Relaxed structures: NiO

One point defect at a time was put into NiO: Ni vacancy; O interstitial; Li interstitial. The perfect cell has 32 atoms. Its lattice was held, and the atoms relaxed.

A neutral Ni vacancy in NiO (Fm-3m), 32-atom cell, spin-polarized, relaxed in PBEsol (VASP):
{"group": "Im-3m", "cell": {"a": 8.221}, "sites": [["Ni", "6b", 0, 0, 0.5], ["Ni", "24h", 0, 0.2451, 0.2451], ["O", "8c", 0.25, 0.25, 0.25], ["O", "12d", 0, 0.25, 0.5], ["O", "12e", 0, 0, 0.2714]]}

A neutral Li interstitial in NiO (Fm-3m), 32-atom cell, spin-polarized, relaxed in PBEsol (VASP) (doubtful):
{"group": "I-43m", "cell": {"a": 8.221}, "sites": [["Li", "2a", 0, 0, 0], ["Ni", "8c", 0.1435, 0.1435, 0.1435], ["Ni", "24g", 0.1216, 0.1216, 0.6271], ["O", "8c", 0.1245, 0.1245, 0.8755], ["O", "24g", 0.1168, 0.3722, 0.6278]]}
